Relaxed structures: CdCr2SnO6

In CdCr2SnO6, every Sn atom was replaced by Ti, V or Ge. Each began in the structure of CdCr2SnO6, and the atoms and the lattice relaxed within its symmetry.

CdCr2SnO6 (R3), spin-polarized, relaxed in r2SCAN:
{"group": "R3", "cell": {"a": 5.256, "c": 13.84}, "sites": [["Cd", "3a", 0, 0, 0.9992], ["Cr", "3a", 0, 0, 0.2217], ["Cr", "3a", 0, 0, 0.7254], ["O", "9b", 0.0352, 0.3422, 0.799], ["O", "9b", 0.0778, 0.7229, 0.293], ["Sn", "3a", 0, 0, 0.5183]]}

CdCr2SnO6 (R3), spin-polarized, relaxed in HSE06:
{"group": "R3", "cell": {"a": 5.24, "c": 13.853}, "sites": [["Cd", "3a", 0, 0, 0.001], ["Cr", "3a", 0, 0, 0.275], ["Cr", "3a", 0, 0, 0.7788], ["O", "9b", 0.0081, 0.3669, 0.5341], ["O", "9b", 0.0218, 0.6107, 0.0404], ["Sn", "3a", 0, 0, 0.4813]]}

CdCr2TiO6 (R3), spin-polarized, relaxed in r2SCAN:
{"group": "R3", "cell": {"a": 5.153, "c": 13.772}, "sites": [["Cd", "3a", 0, 0, 0.0003], ["Cr", "3a", 0, 0, 0.2202], ["Cr", "3a", 0, 0, 0.7245], ["O", "9b", 0.0148, 0.3394, 0.8007], ["O", "9b", 0.0809, 0.7203, 0.2912], ["Ti", "3a", 0, 0, 0.5197]]}

CdCr2TiO6 (R3), spin-polarized, relaxed in HSE06:
{"group": "R3", "cell": {"a": 5.142, "c": 13.778}, "sites": [["Cd", "3a", 0, 0, 0.0001], ["Cr", "3a", 0, 0, 0.276], ["Cr", "3a", 0, 0, 0.78], ["O", "9b", 0.006, 0.3463, 0.5324], ["O", "9b", 0.0282, 0.6138, 0.0423], ["Ti", "3a", 0, 0, 0.4796]]}

CdCr2VO6 (R3), spin-polarized, relaxed in r2SCAN:
{"group": "R3", "cell": {"a": 5.126, "c": 13.733}, "sites": [["Cd", "3a", 0, 0, 0.9998], ["Cr", "3a", 0, 0, 0.2735], ["Cr", "3a", 0, 0, 0.7819], ["O", "9b", 0.0053, 0.3442, 0.5329], ["O", "9b", 0.0277, 0.6127, 0.0432], ["V", "3a", 0, 0, 0.4763]]}

CdCr2GeO6 (R3), spin-polarized, relaxed in r2SCAN:
{"group": "R3", "cell": {"a": 5.113, "c": 13.771}, "sites": [["Cd", "3a", 0, 0, 0.9981], ["Cr", "3a", 0, 0, 0.2734], ["Cr", "3a", 0, 0, 0.7813], ["Ge", "3a", 0, 0, 0.4738], ["O", "9b", 0.0069, 0.3367, 0.5331], ["O", "9b", 0.0309, 0.6165, 0.0446]]}

CdCr2GeO6 (R3), spin-polarized, relaxed in HSE06:
{"group": "R3", "cell": {"a": 5.102, "c": 13.76}, "sites": [["Cd", "3a", 0, 0, 0.999], ["Cr", "3a", 0, 0, 0.2738], ["Cr", "3a", 0, 0, 0.7817], ["Ge", "3a", 0, 0, 0.4736], ["O", "9b", 0.0063, 0.3362, 0.5327], ["O", "9b", 0.0312, 0.6165, 0.0445]]}

CdCr2GeO6 (R3), held on the lattice of CdCr2SnO6, spin-polarized, relaxed in PBEsol:
{"group": "R3", "cell": {"a": 5.246, "c": 13.72}, "sites": [["Cd", "3a", 0, 0, 0.9997], ["Cr", "3a", 0, 0, 0.22], ["Cr", "3a", 0, 0, 0.7275], ["Ge", "3a", 0, 0, 0.5256], ["O", "9b", 0.0005, 0.325, 0.1338], ["O", "9b", 0.0809, 0.7149, 0.2887]]}

CdCr2GeO6 (R3), held on the lattice of CdCr2SnO6, spin-polarized, relaxed in r2SCAN:
{"group": "R3", "cell": {"a": 5.256, "c": 13.84}, "sites": [["Cd", "3a", 0, 0, 0.0001], ["Cr", "3a", 0, 0, 0.2731], ["Cr", "3a", 0, 0, 0.7806], ["Ge", "3a", 0, 0, 0.4737], ["O", "9b", 0.0081, 0.3366, 0.5325], ["O", "9b", 0.0343, 0.6196, 0.0449]]}

CdCr2GeO6 (R3), held on the lattice of CdCr2SnO6, spin-polarized, relaxed in HSE06:
{"group": "R3", "cell": {"a": 5.24, "c": 13.854}, "sites": [["Cd", "3a", 0, 0, 0.9987], ["Cr", "3a", 0, 0, 0.219], ["Cr", "3a", 0, 0, 0.7263], ["Ge", "3a", 0, 0, 0.5265], ["O", "9b", 0.0023, 0.3406, 0.8014], ["O", "9b", 0.0817, 0.7138, 0.2886]]}
